Relaxed structures: NbAsSe5

In a sheet of NbAsSe5, one Nb atom in 4 was replaced by Ti, Mo or Ta. All runs used one cell of 28 atoms, in which the atoms and the in-plane lattice relaxed.

A sheet of NbAsSe5, relaxed in r2SCAN:
28
Lattice="3.6015 11.0133 0 -7.203 0 0 0 0 20.8384" pbc="T T F"
Se -0.9 8.715 6.642
Se 2.701 8.715 6.642
Se -4.502 6.581 7.574
Se -0.9 6.581 7.574
Se -6.303 0.062 8.104
Se -2.701 0.062 8.104
Nb -2.701 8.355 8.577
Nb 0.9 8.355 8.577
Se -4.502 3.179 9.039
Se -0.9 3.179 9.039
As -4.502 0.863 9.824
As -0.9 0.863 9.824
Se -0.9 9.089 10.356
Se 2.701 9.089 10.356
Se -2.701 6.411 10.483
Se 0.9 6.411 10.483
As -2.701 3.624 11.014
As 0.9 3.624 11.014
Se -6.303 1.308 11.8
Se -2.701 1.308 11.8
Nb -4.502 7.144 12.261
Nb -0.9 7.144 12.261
Se -4.502 4.424 12.734
Se -0.9 4.424 12.734
Se -2.701 8.919 13.264
Se 0.9 8.919 13.264
Se -2.701 6.785 14.196
Se 0.9 6.785 14.196

A sheet of NbAsSe5, relaxed in PBEsol:
28
Lattice="3.5253 10.5668 0 -7.0505 0 0 0 0 20.8384" pbc="T T F"
Se -0.881 8.25 6.606
Se 2.644 8.25 6.606
Se -4.407 6.113 7.627
Se -0.881 6.113 7.627
Se -6.169 0.028 8.025
Se -2.644 0.028 8.025
Nb -2.644 7.931 8.533
Nb 0.881 7.931 8.533
Se -4.407 3.222 9.066
Se -0.881 3.222 9.066
As -4.407 0.796 9.807
As -0.881 0.796 9.807
Se -0.881 8.733 10.302
Se 2.644 8.733 10.302
Se -2.644 6.138 10.537
Se 0.881 6.138 10.537
As -2.644 3.508 11.031
As 0.881 3.508 11.031
Se -6.169 1.083 11.772
Se -2.644 1.083 11.772
Nb -4.407 6.94 12.306
Nb -0.881 6.94 12.306
Se -4.407 4.277 12.814
Se -0.881 4.277 12.814
Se -2.644 8.758 13.212
Se 0.881 8.758 13.212
Se -2.644 6.622 14.233
Se 0.881 6.622 14.233

Ti substituting for Nb in a sheet of NbAsSe5, 1 in 4, relaxed in r2SCAN:
28
Lattice="3.6122 10.9783 0 -7.2245 0 0 0 0 20.8384" pbc="T T F"
Se -0.891 8.711 6.685
Se 2.697 8.711 6.685
Se -4.52 6.566 7.606
Se -0.899 6.566 7.606
Se -6.321 0.07 8.1
Se -2.709 0.072 8.11
Nb -2.709 8.313 8.577
Ti 0.903 8.314 8.558
Se -4.518 3.182 9.047
Se -0.9 3.182 9.047
As -4.509 0.854 9.803
As -0.909 0.854 9.803
Se -0.886 9.04 10.33
Se 2.693 9.04 10.33
Se -2.709 6.386 10.496
Se 0.903 6.392 10.491
As -2.709 3.611 11.014
As 0.903 3.628 11.016
Se -6.321 1.285 11.777
Se -2.709 1.276 11.774
Nb -4.523 7.12 12.26
Nb -0.895 7.12 12.26
Se -4.514 4.4 12.74
Se -0.904 4.4 12.74
Se -2.709 8.903 13.23
Se 0.903 8.899 13.267
Se -2.709 6.782 14.195
Se 0.903 6.763 14.196

Ti substituting for Nb in a sheet of NbAsSe5, 1 in 4, relaxed in PBEsol:
28
Lattice="3.5395 10.4945 0 -7.0791 0 0 0 0 20.8384" pbc="T T F"
Se -0.866 8.229 6.648
Se 2.636 8.229 6.648
Se -4.435 6.074 7.654
Se -0.874 6.074 7.654
Se -6.194 0.045 8.033
Se -2.655 0.037 8.044
Nb -2.655 7.86 8.52
Ti 0.885 7.858 8.505
Se -4.424 3.22 9.076
Se -0.885 3.22 9.076
As -4.421 0.773 9.806
As -0.889 0.773 9.806
Se -0.863 8.65 10.266
Se 2.633 8.65 10.266
Se -2.655 6.091 10.545
Se 0.885 6.1 10.535
As -2.655 3.476 11.035
As 0.885 3.501 11.025
Se -6.194 1.041 11.768
Se -2.655 1.034 11.771
Nb -4.429 6.899 12.303
Nb -0.88 6.899 12.303
Se -4.424 4.234 12.813
Se -0.885 4.234 12.813
Se -2.655 8.724 13.172
Se 0.885 8.719 13.204
Se -2.655 6.59 14.223
Se 0.885 6.574 14.224

Mo substituting for Nb in a sheet of NbAsSe5, 1 in 4, relaxed in r2SCAN:
28
Lattice="3.581 10.98 0 -7.1697 0.0025 0 0 0 20.8384" pbc="T T F"
Se 2.631 8.582 6.535
Se -0.863 8.768 6.813
Se -4.534 6.512 7.54
Se -0.873 6.642 7.662
Se -2.653 0.034 8.127
Se -6.353 0.077 8.134
Nb -2.895 8.343 8.592
Mo 1.053 8.333 8.604
Se -4.493 3.144 9.044
Se -0.923 3.194 9.028
As -0.915 0.897 9.825
As -4.5 0.818 9.887
Se -0.884 9.008 10.26
Se 2.665 9.117 10.436
Se -2.744 6.395 10.502
Se 0.92 6.418 10.476
As -2.722 3.616 11.035
As 0.89 3.607 10.996
Se -6.29 1.302 11.823
Se -2.719 1.299 11.84
Nb -0.909 7.14 12.239
Nb -4.501 7.143 12.309
Se -0.91 4.43 12.727
Se -4.505 4.416 12.758
Se -2.688 8.925 13.256
Se 0.865 8.913 13.278
Se -2.684 6.796 14.21
Se 0.859 6.775 14.213

Mo substituting for Nb in a sheet of NbAsSe5, 1 in 4, relaxed in PBEsol:
28
Lattice="3.5219 10.528 0 -7.0507 0.0022 0 0 0 20.8384" pbc="T T F"
Se 2.575 8.103 6.496
Se -0.843 8.329 6.792
Se -4.463 6.038 7.59
Se -0.86 6.197 7.718
Se -2.601 0.004 8.063
Se -6.252 0.059 8.075
Nb -2.845 7.92 8.536
Mo 1.041 7.913 8.565
Se -4.419 3.196 9.082
Se -0.907 3.22 9.079
As -4.422 0.733 9.852
As -0.902 0.828 9.852
Se -0.872 8.638 10.191
Se 2.625 8.741 10.369
Se -2.696 6.12 10.547
Se 0.902 6.136 10.527
As 0.877 3.484 11.024
As -2.677 3.499 11.053
Se -6.178 1.07 11.802
Se -2.676 1.086 11.825
Nb -4.43 6.931 12.344
Nb -0.891 6.934 12.279
Se -4.433 4.259 12.827
Se -0.892 4.28 12.803
Se 0.852 8.749 13.21
Se -2.646 8.754 13.188
Se -2.636 6.615 14.226
Se 0.841 6.603 14.234

Ta substituting for Nb in a sheet of NbAsSe5, 1 in 4, relaxed in r2SCAN:
28
Lattice="3.6039 11.0246 0 -7.2077 0 0 0 0 20.8384" pbc="T T F"
Se -0.891 8.733 6.657
Se 2.693 8.733 6.657
Se -4.516 6.59 7.594
Se -0.89 6.59 7.594
Se -2.703 0.045 8.106
Se -6.307 0.062 8.103
Nb -2.703 8.364 8.582
Ta 0.901 8.367 8.585
Se -4.504 3.18 9.028
Se -0.902 3.18 9.028
As -4.507 0.87 9.822
As -0.899 0.87 9.822
Se -0.894 9.096 10.352
Se 2.696 9.096 10.352
Se -2.703 6.417 10.482
Se 0.901 6.42 10.478
As -2.703 3.627 11.006
As 0.901 3.627 11.008
Se -6.307 1.314 11.797
Se -2.703 1.316 11.799
Nb -4.505 7.148 12.258
Nb -0.901 7.148 12.258
Se -4.504 4.428 12.726
Se -0.902 4.428 12.726
Se -2.703 8.925 13.26
Se 0.901 8.921 13.272
Se -2.703 6.793 14.194
Se 0.901 6.784 14.192

Ta substituting for Nb in a sheet of NbAsSe5, 1 in 4, relaxed in PBEsol:
28
Lattice="3.529 10.566 0 -7.0581 0 0 0 0 20.8384" pbc="T T F"
Se -0.878 8.256 6.616
Se 2.643 8.256 6.616
Se -4.418 6.109 7.646
Se -0.876 6.109 7.646
Se -6.176 0.029 8.022
Se -2.647 0.017 8.022
Nb -2.647 7.93 8.536
Ta 0.882 7.931 8.534
Se -4.411 3.225 9.06
Se -0.883 3.225 9.06
As -4.413 0.801 9.802
As -0.881 0.801 9.802
Se -0.877 8.732 10.298
Se 2.642 8.732 10.298
Se -2.647 6.137 10.539
Se 0.882 6.14 10.537
As -2.647 3.507 11.03
As 0.882 3.509 11.027
Se -6.176 1.082 11.764
Se -2.647 1.083 11.768
Nb -4.41 6.938 12.304
Nb -0.884 6.938 12.304
Se -4.411 4.273 12.809
Se -0.883 4.273 12.809
Se -2.647 8.758 13.21
Se 0.882 8.754 13.218
Se -2.647 6.624 14.233
Se 0.882 6.617 14.229
